Relaxed structures from a DFT study of interstitial Li in BeO (P63mc)

They can include metastable forms and reference structures, such as a clean host or a free molecule. Learned potentials proposed many of the starting structures, and made any amorphous part.

A periodic cell (Be52LiO52, charge +1), relaxed in r2SCAN:
105
Lattice="6.7271 6.991 0 -2.6908 9.3213 0 4.0363 2.3303 8.741" pbc="T T T"
Be 1.36 3.905 0
Be 0.01 6.192 -0.001
Be 2.666 6.217 0
Be 1.38 8.546 0.001
Be 4.035 8.555 0.007
Be 0.01 10.871 0.009
Be 2.691 10.876 0.002
Be 5.364 10.906 0
Be 1.328 13.176 0.002
Be 4.028 13.2 0.008
Li 6.726 6.988 0.78
O 1.347 3.885 1.647
O 4.035 3.886 1.649
O -0.001 6.214 1.647
O 2.69 6.217 1.647
O 5.374 6.213 1.639
O -1.34 8.54 1.64
O 1.344 8.545 1.648
O 6.729 8.553 1.637
O 5.383 10.876 1.648
O 4.028 8.554 1.657
O 0.011 10.879 1.659
O 2.691 10.876 1.653
O 4.033 13.194 1.658
Be 2.694 3.115 2.194
Be 1.345 5.438 2.19
Be 4.02 5.431 2.192
Be 0.016 7.758 2.192
Be 2.682 7.768 2.19
Be 5.324 7.804 2.236
Be -1.285 10.127 2.239
Be 1.357 10.097 2.193
Be 4.033 10.111 2.192
Be 6.73 10.118 2.191
Be 2.682 12.42 2.193
Be 5.387 12.423 2.192
Be 4.033 14.691 2.239
O 2.693 3.108 3.843
O 1.344 5.437 3.835
O 4.037 5.44 3.836
O -0.002 7.768 3.834
O 2.687 7.771 3.835
O 5.378 7.77 3.84
O 8.075 7.768 3.848
O 1.346 10.1 3.843
O 4.037 10.1 3.84
O 6.73 10.097 3.832
O 2.689 12.427 3.844
O 5.382 12.428 3.838
O 4.036 14.752 3.844
Be 1.347 3.887 4.372
Be 4.037 3.887 4.373
Be 2.684 6.219 4.367
Be 5.379 6.214 4.374
Be 1.343 8.546 4.374
Be 4.025 8.548 4.375
Be 6.724 8.553 4.374
Be 0.008 10.881 4.382
Be 2.692 10.874 4.374
Be 5.386 10.877 4.369
Be 4.037 13.192 4.382
Be 6.727 13.204 4.374
Be 5.386 15.527 4.377
O 4.038 3.892 6.034
O 2.685 6.224 6.015
O 5.386 6.218 6.013
O 4.034 8.541 6.015
O 6.721 8.548 6.013
O 9.413 8.545 6.037
O 1.34 8.551 6.026
O 2.695 10.873 6.035
O 5.393 10.876 6.016
O 8.078 10.877 6.026
O 4.034 13.199 6.029
O 6.727 13.207 6.024
O 5.376 15.528 6.016
Be 2.69 3.113 6.546
Be 4.033 5.465 6.524
Be 5.38 7.769 6.548
Be 8.05 7.755 6.524
Be 1.345 10.097 6.546
Be 4.06 10.088 6.523
Be 2.692 12.429 6.547
Be 2.685 7.774 6.552
Be 6.735 10.1 6.552
Be 5.386 12.427 6.555
Be 8.072 12.434 6.553
Be 4.033 14.752 6.553
Be 6.724 14.757 6.555
O 6.714 5.421 8.206
O 4.033 5.502 8.18
O 8.018 7.733 8.179
O 2.682 7.787 8.207
O 5.382 7.768 8.201
O 4.095 10.069 8.18
O 6.748 10.096 8.207
O 9.438 10.091 8.226
O 2.676 12.416 8.227
O 5.383 12.423 8.209
O 8.078 12.432 8.209
O 6.722 14.763 8.209
O 8.07 17.11 8.226
Be 9.289 8.474 8.648
Be 4.039 4.033 8.658
Be 2.82 10.802 8.653

A periodic cell (Be112LiO112, charge +1), relaxed in r2SCAN:
225
Lattice="-1.3454 11.6517 -4.3705 -9.4179 6.991 4.3705 9.4179 -2.3303 8.741" pbc="T T T"
Li -1.345 11.651 -3.591
O -1.345 8.534 -2.715
O -2.696 10.872 -2.731
O 0.005 10.872 -2.731
O -4.045 13.211 -2.714
Be -1.345 10.028 -2.129
Be -2.751 12.463 -2.128
O 0 3.167 -0.56
O -1.349 5.451 -0.537
O -2.693 7.771 -0.534
O 0 7.772 -0.535
O -4.033 10.099 -0.537
O -1.345 10.095 -0.525
O 1.344 10.101 -0.537
O -5.379 12.425 -0.533
O -2.692 12.43 -0.525
O -6.716 14.75 -0.537
Be 0.001 1.702 -0.089
Be -1.362 3.917 0
Be -2.694 6.22 0.001
Be 0.001 6.221 0.001
Be -4.037 8.544 0.004
Be -1.346 8.534 0.015
Be 1.346 8.545 0.003
Be -5.382 10.873 0.003
Be -2.696 10.871 0.016
Be 0.006 10.871 0.016
Be -6.723 13.199 0
Be -4.045 13.21 0.016
Be -8.052 15.505 -0.001
O 0 1.559 1.639
O -4.034 3.885 1.65
O -1.344 3.886 1.648
O 1.345 3.885 1.648
O -5.373 6.216 1.645
O 4.028 8.545 1.645
O -8.067 10.881 1.644
O -9.416 13.206 1.649
O -6.724 13.207 1.649
O -8.071 15.536 1.647
O -2.687 6.215 1.651
O 0 6.214 1.65
O 2.689 6.215 1.65
O -6.729 8.543 1.657
O -4.036 8.545 1.653
O -1.346 8.543 1.655
O 1.341 8.545 1.65
O -5.381 10.874 1.652
O -2.69 10.875 1.655
O -0.001 10.875 1.654
O 2.691 10.874 1.653
O -4.037 13.206 1.656
O -1.345 13.206 1.656
O -5.38 15.536 1.652
Be 1.407 0.811 2.243
Be -2.695 3.12 2.19
Be 0.001 3.128 2.193
Be 2.697 3.118 2.191
Be -4.028 5.439 2.182
Be -1.344 5.444 2.188
Be 1.345 5.443 2.188
Be 4.031 5.434 2.182
Be -5.378 7.768 2.183
Be -2.691 7.768 2.19
Be -0.001 7.767 2.19
Be 2.682 7.767 2.183
Be -6.725 10.101 2.182
Be -4.036 10.097 2.189
Be -1.346 10.096 2.193
Be 1.345 10.097 2.189
Be 4.033 10.097 2.183
Be -8.068 12.434 2.181
Be -5.382 12.428 2.187
Be -2.691 12.428 2.192
Be 0 12.428 2.192
Be -9.41 14.748 2.189
Be -6.721 14.757 2.186
Be -4.035 14.76 2.189
Be -8.053 17.079 2.192
O 1.349 0.778 3.846
O 4.037 0.777 3.838
O -2.686 3.105 3.838
O 0.001 3.104 3.835
O 2.688 3.104 3.839
O 5.381 3.107 3.836
O -6.674 5.408 3.811
O -4.022 5.435 3.835
O -1.341 5.435 3.837
O 1.342 5.433 3.837
O 4.027 5.427 3.835
O 5.33 7.738 3.811
O -5.385 7.764 3.839
O -2.692 7.766 3.839
O -0.004 7.766 3.839
O 2.677 7.765 3.836
O -6.733 10.097 3.838
O -4.038 10.097 3.838
O -1.346 10.097 3.84
O 1.345 10.097 3.838
O 4.041 10.094 3.838
O -8.069 12.441 3.833
O -5.383 12.427 3.836
O -2.69 12.427 3.84
O 0 12.428 3.84
O -6.727 14.763 3.834
O -4.036 14.759 3.841
O -8.089 7.758 3.854
Be -7.943 6.141 4.28
Be 6.599 8.471 4.279
Be 4.039 -0.775 4.374
Be 0.001 1.56 4.387
Be 2.702 1.558 4.387
Be 5.384 1.554 4.372
Be -4.028 3.882 4.373
Be -1.344 3.886 4.377
Be 1.346 3.884 4.377
Be 4.033 3.877 4.373
Be -5.343 6.214 4.371
Be -2.681 6.214 4.373
Be 0 6.214 4.375
Be 2.682 6.209 4.371
Be 5.362 6.183 4.37
Be -4.031 8.546 4.372
Be -1.347 8.544 4.374
Be 1.335 8.544 4.373
Be 3.999 8.543 4.37
Be -6.714 8.552 4.377
Be -8.055 10.907 4.37
Be -5.378 10.876 4.37
Be -2.691 10.873 4.373
Be -0.001 10.873 4.372
Be 2.687 10.874 4.37
Be 5.37 10.882 4.376
Be -6.724 13.213 4.369
Be -4.037 13.2 4.366
Be -1.345 13.203 4.371
Be 1.348 13.2 4.365
Be -5.385 15.539 4.365
O 6.729 -0.778 6.028
O 2.692 1.553 6.028
O 5.382 1.552 6.023
O -1.344 3.883 6.027
O 1.345 3.883 6.027
O 4.035 3.882 6.024
O 6.725 3.885 6.019
O -5.379 6.213 6.019
O -2.688 6.213 6.024
O 0.001 6.212 6.027
O 2.69 6.212 6.022
O 5.38 6.213 6.018
O -6.718 8.55 6.027
O -4.034 8.544 6.023
O -1.345 8.544 6.025
O 1.345 8.543 6.024
O 4.035 8.542 6.018
O -5.383 10.874 6.021
O -2.691 10.876 6.024
O 0 10.876 6.024
O 2.691 10.872 6.02
O -4.04 13.199 6.016
O -1.345 13.208 6.029
O 1.35 13.199 6.016
O -2.695 15.533 6.035
Be -4.062 14.745 6.521
Be -1.345 14.756 6.54
Be 4.038 0.775 6.558
Be 6.726 0.78 6.552
Be 0 3.108 6.562
Be 2.691 3.107 6.56
Be 5.38 3.105 6.554
Be 8.07 3.113 6.551
Be -4.029 5.436 6.558
Be -1.343 5.437 6.559
Be 1.345 5.437 6.559
Be 4.031 5.434 6.558
Be 6.718 5.426 6.559
Be -5.366 7.767 6.562
Be -2.687 7.767 6.556
Be 0 7.767 6.557
Be 2.685 7.764 6.558
Be 5.364 7.757 6.562
Be -4.035 10.098 6.556
Be -1.345 10.098 6.554
Be 1.343 10.097 6.554
Be 4.023 10.095 6.56
Be -2.693 12.426 6.553
Be 0.003 12.425 6.552
Be 2.696 12.423 6.552
O 8.09 -1.563 8.224
O 4.041 0.774 8.207
O 6.734 0.775 8.208
O 0.001 3.108 8.216
O 2.692 3.106 8.212
O 5.384 3.107 8.205
O -4.036 5.44 8.207
O -1.344 5.437 8.215
O 1.345 5.436 8.215
O 4.037 5.439 8.207
O -2.691 7.768 8.208
O 0 7.769 8.211
O 2.693 7.766 8.208
O -1.346 10.103 8.206
O 1.347 10.1 8.205
O -2.693 12.434 8.209
O 0.002 12.435 8.209
O -1.345 14.778 8.224
Be 5.38 1.556 8.739
Be -1.347 3.883 8.739
Be 1.348 3.882 8.739
Be 4.041 3.885 8.735
Be -2.691 6.216 8.74
Be 0.001 6.217 8.737
Be 2.692 6.214 8.74
Be -1.348 8.549 8.734
Be 1.349 8.547 8.734
Be -2.693 10.872 8.739
Be 0.001 10.871 8.738
Be -1.346 13.191 8.746
O 1.35 3.881 10.405
O 0.001 6.219 10.404
O -1.349 8.551 10.386
Be 2.717 3.094 10.891
Be -1.348 5.44 10.91
Be 1.349 5.44 10.911
Be 0.001 7.796 10.891

A periodic cell (Be52LiO52, charge +1), relaxed in r2SCAN:
105
Lattice="6.7271 6.991 0 -2.6908 9.3213 0 4.0363 2.3303 8.741" pbc="T T T"
Be 0.015 1.546 0.012
Be 2.704 6.191 0.017
Be 5.405 6.183 0.011
Be -1.33 8.507 0.004
Be 4.046 8.533 0.017
Be 5.398 10.857 0.003
Be 1.371 13.175 0.017
Be 4.058 13.182 0.013
O 0.007 6.203 1.65
O 1.365 8.504 1.639
O 2.729 10.858 1.638
O 1.354 3.881 1.652
O 4.055 3.861 1.661
O 2.708 6.192 1.661
O 5.397 6.192 1.664
O -1.339 8.519 1.656
O 4.042 8.527 1.661
O 6.731 8.53 1.661
O 5.402 10.856 1.66
O 4.05 13.18 1.667
O 0.024 10.85 1.761
Be 2.701 3.164 2.142
Be -1.399 10.04 2.143
Be 1.459 10.022 2.123
Be 4.057 5.419 2.194
Be 1.349 5.451 2.168
Be 0.008 7.747 2.186
Be 2.708 7.737 2.193
Be 5.37 7.737 2.171
Be 4.066 10.08 2.192
Be 6.736 10.087 2.178
Be 2.715 12.407 2.196
Be 5.395 12.412 2.191
Be 4.044 14.726 2.197
Be 0.087 10.813 3.679
O 2.681 3.093 3.818
O 4.041 5.402 3.849
O 1.352 5.465 3.822
O 2.699 7.748 3.842
O 5.35 7.724 3.827
O 0.004 7.767 3.84
O 8.07 7.765 3.819
O 1.415 10.048 3.78
O 4.062 10.082 3.845
O 6.756 10.072 3.85
O 2.701 12.404 3.848
O 5.4 12.411 3.847
O 4.053 14.742 3.853
Be 1.335 3.994 4.315
Be 6.616 8.48 4.311
Be 4.057 3.855 4.395
Be 2.714 6.21 4.379
Be 5.385 6.169 4.382
Be 1.357 8.518 4.385
Be 4.023 8.53 4.378
Be 2.716 10.859 4.385
Be 5.389 10.865 4.385
Be 4.051 13.185 4.382
Be 6.725 13.214 4.38
Be 5.396 15.515 4.396
Li 8.26 9.199 5.129
O 4.056 3.858 6.042
O 2.71 6.193 6.023
O 5.398 6.193 6.031
O 1.367 8.528 6.024
O 4.056 8.524 6.023
O 6.756 8.525 6.001
O 8.098 10.844 6.001
O 2.703 10.854 6.028
O 5.396 10.859 6.033
O 4.052 13.186 6.035
O 6.743 13.182 6.029
O 5.397 15.507 6.043
O 9.433 8.522 6.189
Be 4.053 5.418 6.565
Be 2.706 7.749 6.564
Be 5.395 7.743 6.562
Be 8.12 7.691 6.648
Be 1.349 10.082 6.574
Be 4.042 10.076 6.561
Be 6.713 10.098 6.588
Be 2.714 12.402 6.569
Be 5.394 12.415 6.567
Be 8.096 12.415 6.559
Be 4.049 14.732 6.572
Be 6.756 14.738 6.564
Be 2.768 3.08 6.652
O 4.054 5.42 8.214
O 6.743 5.406 8.24
O 2.707 7.743 8.212
O 5.401 7.751 8.208
O 4.055 10.076 8.206
O 6.747 10.074 8.207
O 2.711 12.406 8.238
O 5.395 12.41 8.23
O 8.092 12.404 8.201
O 6.747 14.737 8.212
O 8.1 17.057 8.238
O 8.074 7.731 8.255
O 9.436 10.094 8.261
Be 5.39 6.203 8.735
Be 4.046 8.525 8.738
Be 5.395 10.842 8.736
Be 4.052 13.178 8.737
Be 6.758 13.188 8.732

A periodic cell (Be52LiO52, charge +1), relaxed in HSE06:
105
Lattice="6.7271 6.991 0 -2.6908 9.3213 0 4.0363 2.3303 8.741" pbc="T T T"
Be 1.36 3.905 0
Be 0.01 6.192 -0.001
Be 2.666 6.217 0
Be 1.38 8.546 0.001
Be 4.035 8.555 0.007
Be 0.01 10.871 0.009
Be 2.691 10.876 0.002
Be 5.364 10.906 0
Be 1.328 13.176 0.002
Be 4.028 13.2 0.008
Li 6.726 6.988 0.78
O 1.347 3.885 1.647
O 4.035 3.886 1.649
O -0.001 6.214 1.647
O 2.69 6.217 1.647
O 5.374 6.213 1.639
O -1.34 8.54 1.64
O 1.344 8.545 1.648
O 6.729 8.553 1.637
O 5.383 10.876 1.648
O 4.028 8.554 1.657
O 0.011 10.879 1.659
O 2.691 10.876 1.653
O 4.033 13.194 1.658
Be 2.694 3.115 2.194
Be 1.345 5.438 2.19
Be 4.02 5.431 2.192
Be 0.016 7.758 2.192
Be 2.682 7.768 2.19
Be 5.324 7.804 2.236
Be -1.285 10.127 2.239
Be 1.357 10.097 2.193
Be 4.033 10.111 2.192
Be 6.73 10.118 2.191
Be 2.682 12.42 2.193
Be 5.387 12.423 2.192
Be 4.033 14.691 2.239
O 2.693 3.108 3.843
O 1.344 5.437 3.835
O 4.037 5.44 3.836
O -0.002 7.768 3.834
O 2.687 7.771 3.835
O 5.378 7.77 3.84
O 8.075 7.768 3.848
O 1.346 10.1 3.843
O 4.037 10.1 3.84
O 6.73 10.097 3.832
O 2.689 12.427 3.844
O 5.382 12.428 3.838
O 4.036 14.752 3.844
Be 1.347 3.887 4.372
Be 4.037 3.887 4.373
Be 2.684 6.219 4.367
Be 5.379 6.214 4.374
Be 1.343 8.546 4.374
Be 4.025 8.548 4.375
Be 6.724 8.553 4.374
Be 0.008 10.881 4.382
Be 2.692 10.874 4.374
Be 5.386 10.877 4.369
Be 4.037 13.192 4.382
Be 6.727 13.204 4.374
Be 5.386 15.527 4.377
O 4.038 3.892 6.034
O 2.685 6.224 6.015
O 5.386 6.218 6.013
O 4.034 8.541 6.015
O 6.721 8.548 6.013
O 9.413 8.545 6.037
O 1.34 8.551 6.026
O 2.695 10.873 6.035
O 5.393 10.876 6.016
O 8.078 10.877 6.026
O 4.034 13.199 6.029
O 6.727 13.207 6.024
O 5.376 15.528 6.016
Be 2.69 3.113 6.546
Be 4.033 5.465 6.524
Be 5.38 7.769 6.548
Be 8.05 7.755 6.524
Be 1.345 10.097 6.546
Be 4.06 10.088 6.523
Be 2.692 12.429 6.547
Be 2.685 7.774 6.552
Be 6.735 10.1 6.552
Be 5.386 12.427 6.555
Be 8.072 12.434 6.553
Be 4.033 14.752 6.553
Be 6.724 14.757 6.555
O 6.714 5.421 8.206
O 4.033 5.502 8.18
O 8.018 7.733 8.179
O 2.682 7.787 8.207
O 5.382 7.768 8.201
O 4.095 10.069 8.18
O 6.748 10.096 8.207
O 9.438 10.091 8.226
O 2.676 12.416 8.227
O 5.383 12.423 8.209
O 8.078 12.432 8.209
O 6.722 14.763 8.209
O 8.07 17.11 8.226
Be 9.289 8.474 8.648
Be 4.039 4.033 8.658
Be 2.82 10.802 8.653

A periodic cell (Be52LiO52, net moment 1 μB), relaxed in HSE06:
105
Lattice="6.7271 6.991 0 -2.6908 9.3213 0 4.0363 2.3303 8.741" pbc="T T T"
Be 1.396 3.797 0.04
Be 4.032 13.195 0
Be 0.496 1.944 0.135
Be -0.081 10.961 0.053
Li 6.65 7.119 0.629
O 4.04 3.886 1.647
O -0.005 6.224 1.649
O 2.694 6.224 1.648
O 5.377 6.218 1.632
O -1.363 8.559 1.624
O 1.36 3.938 1.714
O 1.341 8.543 1.651
O 4.027 8.55 1.656
O 6.73 8.552 1.692
O 0.046 10.87 1.716
O 2.701 10.874 1.657
O 5.39 10.877 1.651
O 4.035 13.199 1.654
Be 2.693 3.117 2.208
Be 4.024 5.433 2.184
Be 1.347 5.466 2.206
Be 0.002 7.768 2.18
Be 2.684 7.771 2.183
Be 5.325 7.795 2.229
Be -1.29 10.13 2.243
Be 1.371 10.091 2.201
Be 4.043 10.103 2.183
Be 6.743 10.134 2.213
Be 2.686 12.421 2.187
Be 5.386 12.427 2.186
Be 4.027 14.722 2.205
O 4.033 5.436 3.831
O -0.004 7.769 3.824
O 2.689 7.77 3.833
O 5.373 7.766 3.842
O 1.356 10.091 3.85
O 4.04 10.098 3.837
O 6.726 10.103 3.848
O 2.687 12.423 3.837
O 5.379 12.427 3.835
O 4.034 14.754 3.827
O 2.692 3.109 3.853
O 1.339 5.452 3.85
O 8.075 7.768 3.851
Be 1.347 3.892 4.383
Be 4.032 3.881 4.382
Be 2.682 6.22 4.369
Be 5.376 6.208 4.371
Be 1.345 8.541 4.371
Be 4.027 8.546 4.377
Be 6.72 8.55 4.377
Be 0.012 10.877 4.382
Be 2.694 10.868 4.373
Be 5.381 10.878 4.379
Be 4.031 13.194 4.373
Be 6.72 13.206 4.378
Be 5.385 15.529 4.363
O 4.025 3.878 6.024
O 2.674 6.221 6.003
O 5.381 6.209 6.003
O 1.342 8.538 6.019
O 4.034 8.531 6.018
O 6.716 8.54 6.014
O 9.412 8.528 6.019
O 2.691 10.858 6.021
O 5.378 10.875 6.022
O 8.063 10.875 6.023
O 4.025 13.196 6.013
O 6.714 13.204 6.025
O 5.39 15.528 5.987
Be 4.015 5.443 6.529
Be 8.051 7.749 6.519
Be 1.338 10.089 6.542
Be 4.05 10.08 6.533
Be 2.674 12.416 6.542
Be 4.049 14.757 6.526
Be 2.677 3.097 6.59
Be 5.378 7.748 6.568
Be 2.684 7.763 6.555
Be 6.723 10.096 6.561
Be 5.366 12.43 6.577
Be 8.063 12.424 6.556
Be 6.725 14.752 6.552
O 3.974 5.521 8.135
O 6.815 5.465 8.135
O 5.38 7.743 8.213
O 8.005 7.714 8.171
O 2.677 7.777 8.207
O 9.314 9.993 8.19
O 4.073 10.056 8.185
O 6.705 10.092 8.207
O 2.678 12.345 8.182
O 5.364 12.433 8.219
O 8.056 12.418 8.204
O 6.743 14.753 8.204
O 8.056 17.088 8.212
Be 9.259 8.469 8.631
Be 4.05 8.501 8.737
Be 6.688 8.537 8.732
Be 2.79 10.787 8.662
Be 8.079 10.85 8.727
Be 5.392 10.889 8.737
Be 6.712 13.191 8.739
Be 9.39 13.209 8.728
Be 5.396 15.512 8.726

A periodic cell (Be52LiO52, charge +1), relaxed in DD-RSH-CAM:
105
Lattice="6.7271 6.991 0 -2.6908 9.3213 0 4.0363 2.3303 8.741" pbc="T T T"
Be 1.357 3.904 0
Be 0.009 6.195 0
Be 2.668 6.217 0
Be 1.374 8.546 0
Be 4.031 8.554 0.008
Be 0.009 10.876 0.009
Be 2.691 10.874 0.001
Be 5.366 10.9 0
Be 1.333 13.181 0.001
Be 4.032 13.197 0.009
Li 6.726 6.99 0.784
O 1.346 3.885 1.649
O 0 6.217 1.649
O 2.691 6.215 1.649
O 5.384 6.217 1.64
O -1.348 8.549 1.639
O 1.343 8.545 1.649
O 6.728 8.542 1.636
O 5.384 10.875 1.649
O 4.036 3.887 1.651
O 4.026 8.552 1.659
O 0.011 10.881 1.661
O 2.69 10.877 1.653
O 4.035 13.195 1.66
Be 2.694 3.118 2.192
Be 1.344 5.439 2.189
Be 4.025 5.434 2.189
Be 0.01 7.762 2.19
Be 2.679 7.767 2.19
Be 5.321 7.805 2.239
Be -1.284 10.133 2.242
Be 1.357 10.097 2.192
Be 4.032 10.11 2.191
Be 6.729 10.112 2.188
Be 2.684 12.42 2.192
Be 5.389 12.422 2.192
Be 4.036 14.689 2.241
O 2.693 3.109 3.841
O 1.345 5.438 3.835
O 4.037 5.439 3.833
O -0.001 7.769 3.833
O 2.687 7.769 3.835
O 5.377 7.772 3.84
O 8.079 7.771 3.847
O 1.346 10.098 3.843
O 4.037 10.101 3.839
O 6.731 10.098 3.829
O 2.689 12.428 3.842
O 5.383 12.428 3.837
O 4.035 14.75 3.844
Be 1.347 3.888 4.371
Be 4.037 3.886 4.37
Be 2.685 6.218 4.367
Be 5.379 6.214 4.375
Be 1.344 8.545 4.372
Be 4.024 8.549 4.376
Be 6.725 8.554 4.374
Be 0.011 10.882 4.38
Be 2.692 10.875 4.37
Be 5.386 10.877 4.368
Be 4.037 13.191 4.383
Be 6.728 13.204 4.373
Be 5.385 15.528 4.377
O 4.037 3.891 6.031
O 2.687 6.221 6.016
O 5.384 6.218 6.015
O 1.342 8.55 6.026
O 4.035 8.543 6.017
O 6.724 8.548 6.014
O 9.415 8.544 6.034
O 2.694 10.873 6.032
O 5.39 10.876 6.016
O 8.078 10.876 6.025
O 4.033 13.2 6.03
O 6.727 13.206 6.023
O 5.379 15.529 6.017
Be 2.691 3.111 6.541
Be 4.034 5.463 6.526
Be 5.381 7.769 6.549
Be 8.051 7.754 6.526
Be 1.346 10.096 6.542
Be 4.059 10.089 6.525
Be 2.691 12.428 6.542
Be 2.687 7.772 6.551
Be 6.733 10.101 6.551
Be 5.386 12.427 6.555
Be 8.072 12.432 6.553
Be 4.033 14.754 6.553
Be 6.726 14.756 6.556
O 6.719 5.426 8.21
O 4.034 5.486 8.185
O 8.031 7.743 8.184
O 2.685 7.781 8.208
O 5.381 7.768 8.205
O 4.079 10.077 8.185
O 6.742 10.097 8.208
O 9.433 10.09 8.223
O 2.676 12.418 8.224
O 5.38 12.425 8.212
O 8.077 12.43 8.209
O 6.725 14.762 8.212
O 8.07 17.107 8.223
Be 4.035 4.021 8.656
Be 9.299 8.477 8.652
Be 2.809 10.808 8.654

A periodic cell (Be52LiO52, net moment 1 μB), relaxed in DD-RSH-CAM:
105
Lattice="6.7271 6.991 0 -2.6908 9.3213 0 4.0363 2.3303 8.741" pbc="T T T"
Be 1.4 3.801 0.04
Be 4.033 13.195 -0.001
Be 0.496 1.946 0.134
Be -0.079 10.964 0.054
Li 6.646 7.119 0.628
O 4.04 3.885 1.648
O -0.005 6.223 1.649
O 2.694 6.224 1.648
O 5.379 6.219 1.631
O -1.364 8.56 1.624
O 1.361 3.939 1.717
O 1.341 8.543 1.651
O 4.028 8.549 1.658
O 6.731 8.55 1.689
O 0.046 10.869 1.718
O 2.701 10.874 1.657
O 5.39 10.877 1.653
O 4.035 13.2 1.655
Be 2.693 3.117 2.21
Be 4.024 5.433 2.184
Be 1.348 5.465 2.207
Be 0.003 7.768 2.18
Be 2.684 7.771 2.183
Be 5.324 7.795 2.231
Be -1.29 10.13 2.243
Be 1.37 10.092 2.2
Be 4.042 10.103 2.182
Be 6.743 10.134 2.214
Be 2.686 12.421 2.187
Be 5.386 12.427 2.186
Be 4.027 14.721 2.205
O 4.033 5.436 3.832
O -0.004 7.769 3.824
O 2.689 7.77 3.834
O 5.372 7.767 3.842
O 8.075 7.768 3.849
O 4.04 10.098 3.837
O 6.726 10.102 3.848
O 2.687 12.423 3.838
O 5.379 12.427 3.836
O 4.034 14.753 3.828
O 2.693 3.109 3.854
O 1.339 5.452 3.852
O 1.357 10.091 3.85
Be 1.347 3.892 4.383
Be 4.032 3.881 4.383
Be 2.682 6.22 4.37
Be 5.376 6.208 4.372
Be 1.345 8.542 4.37
Be 4.027 8.546 4.377
Be 6.72 8.55 4.377
Be 0.012 10.876 4.381
Be 2.694 10.868 4.373
Be 5.38 10.878 4.378
Be 4.031 13.194 4.374
Be 6.72 13.206 4.377
Be 5.386 15.529 4.363
O 4.023 3.877 6.026
O 2.675 6.221 6.005
O 5.381 6.21 6.004
O 1.342 8.538 6.018
O 4.033 8.532 6.018
O 6.717 8.539 6.014
O 9.412 8.525 6.017
O 2.69 10.858 6.02
O 5.377 10.873 6.021
O 8.061 10.875 6.022
O 4.025 13.196 6.014
O 6.715 13.205 6.024
O 5.39 15.528 5.987
Be 4.014 5.443 6.532
Be 8.051 7.749 6.518
Be 1.338 10.088 6.539
Be 4.049 10.08 6.532
Be 2.673 12.415 6.542
Be 4.05 14.758 6.528
Be 2.674 3.094 6.589
Be 5.378 7.749 6.568
Be 2.684 7.763 6.554
Be 6.722 10.096 6.561
Be 5.367 12.43 6.576
Be 8.063 12.423 6.556
Be 6.726 14.752 6.551
O 3.977 5.52 8.137
O 6.819 5.468 8.135
O 5.38 7.748 8.213
O 8.008 7.714 8.172
O 2.677 7.777 8.207
O 9.303 9.983 8.186
O 4.068 10.06 8.186
O 6.702 10.091 8.207
O 2.676 12.347 8.184
O 5.368 12.432 8.218
O 8.059 12.417 8.204
O 6.744 14.753 8.204
O 8.055 17.089 8.211
Be 9.257 8.468 8.628
Be 4.05 8.504 8.736
Be 6.688 8.537 8.731
Be 2.787 10.79 8.661
Be 8.077 10.846 8.725
Be 5.391 10.889 8.737
Be 6.715 13.19 8.737
Be 9.393 13.208 8.727
Be 5.398 15.512 8.724
